Relaxed structures: Ca2N

In Ca2N, every Ca atom was replaced by Sr or Ba. Each began in the structure of Ca2N, and the atoms and the lattice relaxed within its symmetry.

Sr2N (R-3m), relaxed in r2SCAN:
{"group": "R-3m", "cell": {"a": 3.835, "c": 21.053}, "sites": [["N", "3a", 0, 0, 0], ["Sr", "6c", 0, 0, 0.2686]]}

Sr2N (R-3m), held on the lattice of Ca2N, relaxed in r2SCAN:
{"group": "R-3m", "cell": {"a": 3.59, "c": 19.33}, "sites": [["N", "3a", 0, 0, 0], ["Sr", "6c", 0, 0, 0.262]]}

Sr2N (R-3m), held on the lattice of Ca2N, relaxed in PBEsol:
{"group": "R-3m", "cell": {"a": 3.557, "c": 19.058}, "sites": [["N", "3a", 0, 0, 0], ["Sr", "6c", 0, 0, 0.2611]]}
